Relaxed structures: MgZnO2

In MgZnO2, every Zn atom was replaced by Co, Cu or Sn. Each began in the structure of MgZnO2, and the atoms and the lattice relaxed within its symmetry.

MgCoO2 (Cm), spin-polarized, relaxed in PBE (VASP):
{"group": "Cm", "cell": {"a": 11.824, "b": 3.282, "c": 7.659, "beta": 103.69}, "sites": [["Co", "2a", 0.1134, 0, 0.2236], ["Co", "2a", 0.2214, 0.5, 0.9444], ["Co", "2a", 0.391, 0, 0.2777], ["Mg", "2a", 0.0533, 0, 0.613], ["Mg", "2a", 0.2738, 0.5, 0.5526], ["Mg", "2a", 0.4418, 0, 0.8923], ["O", "2a", 0.0193, 0.5, 0.1519], ["O", "2a", 0.0697, 0.5, 0.7617], ["O", "2a", 0.181, 0, 0.4856], ["O", "2a", 0.2418, 0, 0.094], ["O", "2a", 0.3506, 0.5, 0.8137], ["O", "2a", 0.4035, 0.5, 0.4289]]}

MgCuO2 (Cm), spin-polarized, relaxed in PBE (VASP):
{"group": "Cm", "cell": {"a": 11.872, "b": 3.291, "c": 7.637, "beta": 105.09}, "sites": [["Cu", "2a", 0.1163, 0, 0.221], ["Cu", "2a", 0.2241, 0.5, 0.9411], ["Cu", "2a", 0.39, 0, 0.2789], ["Mg", "2a", 0.053, 0, 0.6114], ["Mg", "2a", 0.2723, 0.5, 0.5528], ["Mg", "2a", 0.4455, 0, 0.894], ["O", "2a", 0.0198, 0.5, 0.1601], ["O", "2a", 0.0677, 0.5, 0.7595], ["O", "2a", 0.1808, 0, 0.4911], ["O", "2a", 0.2374, 0, 0.0882], ["O", "2a", 0.3546, 0.5, 0.8163], ["O", "2a", 0.3993, 0.5, 0.425]]}

MgSnO2 (Cm), relaxed in PBE (VASP):
{"group": "Cm", "cell": {"a": 11.966, "b": 3.366, "c": 10.218, "beta": 107.83}, "sites": [["Mg", "2a", 0.0591, 0, 0.6269], ["Mg", "2a", 0.2623, 0.5, 0.5704], ["Mg", "2a", 0.443, 0, 0.8297], ["O", "2a", 0.0504, 0.5, 0.0211], ["O", "2a", 0.0718, 0.5, 0.7407], ["O", "2a", 0.1806, 0, 0.5425], ["O", "2a", 0.2416, 0, 0.2195], ["O", "2a", 0.3526, 0.5, 0.7813], ["O", "2a", 0.3975, 0.5, 0.4866], ["Sn", "2a", 0.066, 0, 0.1601], ["Sn", "2a", 0.2307, 0.5, 0.9137], ["Sn", "2a", 0.4049, 0, 0.3469]]}

MgSnO2 (Cm), held on the lattice of MgZnO2, relaxed in PBE (VASP):
{"group": "Cm", "cell": {"a": 11.916, "b": 3.302, "c": 7.717, "beta": 104.03}, "sites": [["Mg", "2a", 0.0605, 0, 0.6214], ["Mg", "2a", 0.3072, 0.5, 0.6091], ["Mg", "2a", 0.45, 0, 0.8826], ["O", "2a", 0.0784, 0.5, 0.0865], ["O", "2a", 0.2185, 0, 0.6171], ["O", "2a", 0.2597, 0, 0.0809], ["O", "2a", 0.3038, 0.5, 0.3572], ["O", "2a", 0.3742, 0.5, 0.8761], ["O", "2a", 0.4621, 0, 0.6216], ["Sn", "2a", 0.1334, 0, 0.2693], ["Sn", "2a", 0.2044, 0.5, 0.9117], ["Sn", "2a", 0.4084, 0, 0.3059]]}
